Relaxed structures: Ta2NbTe6

Films of Ta2NbTe6 with (010) faces were cut to different thicknesses. Each has the bulk's composition, and bare surfaces. Indices refer to the conventional cell of the ordered crystal (C2/m). The in-plane lattice was held at the bulk's, and all atoms relaxed.

The (010) surface of Ta2NbTe6 (C2/m), 3.6 Å film, relaxed in PBEsol:
18
Lattice="14.2685 0.066 0 -2.7639 8.9085 0 0 0 14.8067" pbc="T T F"
Te 2.183 0.705 6.023
Te 6.426 2.294 6.028
Te 10.748 3.703 6.003
Te 0.756 5.272 6.003
Te 5.079 6.68 6.028
Te 9.322 8.269 6.023
Nb 0 0 7.401
Ta 11.434 1.54 7.403
Ta 8.587 3.013 7.404
Nb 5.752 4.487 7.405
Ta 2.918 5.961 7.404
Ta 0.07 7.435 7.403
Te 9.273 0.85 8.803
Te -0.673 2.193 8.779
Te 3.569 3.782 8.784
Te 7.935 5.193 8.784
Te 12.178 6.782 8.779
Te 2.232 8.124 8.803

The (010) surface of Ta2NbTe6 (C2/m), 5.4 Å film, relaxed in PBEsol:
27
Lattice="14.2685 0.066 0 -2.7639 8.9085 0 0 0 16.6133" pbc="T T F"
Te 1.72 0.803 6.187
Te 6.873 2.206 6.231
Te 10.304 3.763 6.186
Te 1.201 5.212 6.186
Te 4.632 6.768 6.231
Te 9.784 8.172 6.187
Ta 11.442 1.518 7.014
Nb 5.752 4.487 7.028
Ta 0.063 7.457 7.014
Nb 0 0 8.307
Te 9.361 0.291 8.307
Te -0.757 2.706 8.307
Ta 8.566 3.007 8.307
Te 3.647 3.268 8.307
Te 7.858 5.706 8.307
Ta 2.939 5.967 8.307
Te 12.262 6.269 8.307
Te 2.144 8.684 8.307
Ta 11.442 1.518 9.599
Nb 5.752 4.487 9.585
Ta 0.063 7.457 9.599
Te 1.72 0.803 10.426
Te 6.873 2.206 10.383
Te 10.304 3.763 10.427
Te 1.201 5.212 10.427
Te 4.632 6.768 10.383
Te 9.784 8.172 10.426

The (010) surface of Ta2NbTe6 (C2/m), 7.2 Å film, relaxed in PBEsol:
36
Lattice="14.2685 0.066 0 -2.7639 8.9085 0 0 0 18.42" pbc="T T F"
Te 10.278 3.733 6.025
Te 1.227 5.242 6.025
Te 6.663 2.005 6.193
Te 4.841 6.97 6.193
Te 1.623 0.573 6.256
Te 9.881 8.402 6.256
Nb 5.752 4.487 6.891
Ta 11.488 1.662 7.08
Ta 0.016 7.312 7.08
Ta 8.279 3.089 8.018
Ta 3.226 5.885 8.018
Te 3.747 3.218 8.135
Te 7.758 5.757 8.135
Te 9.64 0.562 8.507
Te 13.422 2.724 8.5
Te -1.917 6.25 8.5
Te 1.865 8.412 8.507
Nb 0 0 8.766
Nb 5.752 4.487 9.654
Te 6.599 1.829 9.92
Te 10.381 3.991 9.913
Te 1.124 4.983 9.913
Te 4.906 7.146 9.92
Te 2.005 1.269 10.285
Te 9.499 7.705 10.285
Ta 11.742 1.464 10.402
Ta -0.237 7.511 10.402
Ta 8.532 2.891 11.34
Ta 2.972 6.084 11.34
Nb 0 0 11.529
Te 13.358 2.549 12.227
Te 4.129 3.914 12.164
Te 7.376 5.06 12.164
Te -1.853 6.426 12.227
Te 9.743 0.821 12.395
Te 1.761 8.154 12.395
